Crystal record: CdGa2SiAs4 (I-42m)

This crystal was derived from CdGa2SnAs4 (I-42m) by replacing Sn by Si.

Method
r2SCAN: meta-GGA DFT (VASP), gave the structure
HSE06: hybrid DFT (VASP), relaxed for itself
PBEsol: plane-wave DFT (GPAW), relaxed for itself
PET-OMat-S+D3(BJ): machine-learned potential, relaxed for itself

Computing times, on virtual CPUs of a shared Intel Xeon server
Method | k-points | One run
r2SCAN (VASP) | 6×6×6 | not given
r2SCAN (GPAW) | 6×6×6 | 3.6 min on 4 CPUs
PBEsol (GPAW) | 6×6×6 | 90 s on 2 CPUs
TASK (GPAW) | 6×6×6 | 1.7 min on 2 CPUs
r2SCAN-L (VASP) | 6×6×6 | not given
TPSSh (VASP) | 3×3×3 | not given
HSE06 (VASP) | 3×3×3 | not given
PET-OMat-S+D3(BJ) | n/a | under 1 s on 1 CPU
One run is the wall time to compute the 8-atom cell from scratch, at fixed geometry with those k-points, plus any analysis of its bands, orbitals and charges, which differs between methods. Semilocal runs correct the energies, forces and stresses of HSE06 (VASP) for a coarse k-mesh, and a single run's time leaves them out.

The HSE06 k-mesh is coarse, which can put its gap about 0.1 eV off.

Structure
{"space_group": "I-42m (No. 121)", "abc_angstrom": [5.784, 5.784, 11.193], "angles": [90, 90, 90], "sites": [["Ga", "4d", 0, 0.5, 0.25], ["As", "8i", 0.2311, 0.2311, 0.3734], ["Cd", "2a", 0, 0, 0], ["Si", "2b", 0, 0, 0.5]]}

Cd has 4 As at 2.62 Å; Ga has 4 As at 2.47 Å; Si has 4 As at 2.36 Å.

Properties
Property | Method and value
Band gap (eV) | r2SCAN gives 0.78, HSE06 gives 1.18, PBEsol gives 0.34
Formation energy (eV/atom) | r2SCAN gives −0.320, HSE06 gives −0.330, PBEsol gives −0.198, PET-OMat-S+D3(BJ) gives −0.166
Volume per atom (Å³) | r2SCAN gives 23.41, HSE06 gives 23.45, PBEsol gives 23.38, PET-OMat-S+D3(BJ) gives 23.43
Bulk modulus (GPa) | r2SCAN gives 70, PBEsol gives 69, PET-OMat-S+D3(BJ) gives 65
Harmonic-mean electron mass (m_e) | r2SCAN gives 0.058, PBEsol gives 0.030
Harmonic-mean hole mass (m_e) | r2SCAN gives 0.13, PBEsol gives 0.07

In r2SCAN the gap is direct; the valence edge is mainly As p; the conduction edge is mainly As s and Ga s.

Stability
At 0 K, PBEsol finds no imaginary vibration at the zone centre.